Relaxed structures: B3Si

In B3Si, one B atom in 48 (site 4 of 4) was replaced by Co or Br. All runs used one cell of 64 atoms, in which the atoms and the lattice relaxed.

Br substituting for B (site 4 of 4) in B3Si (Imma), 1 in 48, relaxed in HSE06:
64
Lattice="-4.3043 6.2427 3.2213 4.2028 6.2602 3.0498 -4.0479 6.2453 -9.3267" pbc="T T T"
B -4.117 7.168 -7.474
B -4.897 11.054 -6.312
B -3.061 11.063 -6.251
B -3.442 7.725 -5.764
Si -2.236 9.342 -5.703
Si -6.084 9.442 -5.712
B -5.275 12.572 -5.643
B -2.519 12.518 -5.327
B -3.931 13.479 -4.958
B -2.947 6.262 -4.939
B -3.999 11.651 -4.883
B -4.427 7.084 -4.542
B -0.03 11.449 -4.388
Br -6.394 12.888 -4.15
B -1.367 12.47 -4.068
B -1.526 6.229 -4.012
Si -1.989 9.355 -3.399
Si -4.232 14.397 -3.151
B -0.896 4.84 -3.115
B -0.919 7.66 -3.136
Si -4.202 10.609 -3.092
B 0.744 11.011 -2.955
B -1.047 11.063 -2.998
B -0.945 13.922 -2.988
Si -4.159 16.781 -2.992
Si -4.412 8.206 -2.927
Si -1.861 3.124 -2.713
B -1.431 6.265 -2.111
B -1.595 12.47 -2.105
B 0.062 7.189 -1.784
B 0.077 5.385 -1.748
B -0.143 11.549 -1.586
B -4.355 13.362 -1.387
B -4.228 7.173 -1.263
B -4.348 11.586 -1.348
B -2.875 12.491 -0.962
B -2.725 6.268 -0.903
Si -2.359 15.713 -0.315
Si 0.157 4.28 -0.068
Si 0.121 8.186 -0.097
B -3.361 11.099 0.035
B -3.373 13.922 -0.01
Si -0.021 1.901 0.063
B -3.256 4.824 0.074
B -3.294 7.648 0.118
Si -0.076 10.543 0.074
B -5.141 7.625 0.159
Si -2.321 9.386 0.413
B -2.703 6.222 0.999
B -2.78 12.526 0.993
B 0.173 7.09 1.55
B 0.124 5.278 1.623
B -4.184 7.073 1.556
B -0.002 11.629 1.747
B -1.324 6.231 1.982
B 1.592 6.183 2.077
B -1.479 12.506 2.189
Si 2.009 9.418 2.637
Si -1.888 9.37 2.693
B -0.734 7.721 2.889
B 1.08 7.652 2.977
B -0.901 11.073 3.151
B -1.443 12.438 4.141
B 0.033 11.548 4.579

Br substituting for B (site 4 of 4) in B3Si (Imma), 1 in 48, relaxed in PBEsol:
64
Lattice="-4.2973 6.2436 3.2241 4.1836 6.2565 3.0448 -4.0302 6.2468 -9.3209" pbc="T T T"
B -4.11 7.185 -7.448
B -4.868 11.049 -6.316
B -3.034 11.059 -6.254
B -3.443 7.731 -5.77
Si -2.195 9.329 -5.725
Si -6.078 9.455 -5.709
B -5.256 12.563 -5.638
B -2.501 12.52 -5.334
B -3.918 13.478 -4.956
B -2.946 6.253 -4.934
B -3.974 11.647 -4.886
B -4.419 7.09 -4.539
B -0.03 11.454 -4.384
B -1.369 12.482 -4.057
Br -6.373 12.819 -4.117
B -1.529 6.227 -4.01
Si -2.009 9.35 -3.396
Si -4.245 14.389 -3.154
B -0.899 4.839 -3.117
B -0.925 7.66 -3.138
Si -4.207 10.619 -3.101
B -1.057 11.062 -2.997
B -0.971 13.924 -2.979
Si -4.14 16.792 -2.983
Si -4.394 8.211 -2.922
B 0.729 10.996 -2.928
Si -1.871 3.122 -2.719
B -1.433 6.263 -2.112
B -1.611 12.471 -2.11
B 0.076 5.385 -1.754
B 0.059 7.188 -1.788
B -0.17 11.55 -1.576
B -4.359 13.365 -1.386
B -4.213 7.173 -1.259
B -4.35 11.587 -1.349
B -2.88 12.494 -0.96
B -2.713 6.267 -0.896
Si -2.349 15.715 -0.302
Si 0.164 4.281 -0.076
Si 0.115 8.185 -0.1
B -3.36 11.1 0.031
B -3.375 13.926 -0.011
Si -0.002 1.893 0.074
B -3.243 4.822 0.082
B -3.28 7.65 0.122
Si -0.091 10.544 0.082
B -5.125 7.629 0.164
Si -2.304 9.391 0.401
B -2.692 6.221 1
B -2.775 12.528 0.987
B 0.172 7.091 1.547
B 0.132 5.279 1.616
B -4.167 7.077 1.562
B -0.008 11.626 1.753
B -1.318 6.227 1.98
B 1.592 6.186 2.078
B -1.485 12.505 2.191
Si 2.021 9.418 2.641
Si -1.907 9.365 2.702
B -0.741 7.719 2.888
B 1.077 7.655 2.973
B -0.907 11.07 3.155
B -1.445 12.441 4.14
B 0.029 11.548 4.579
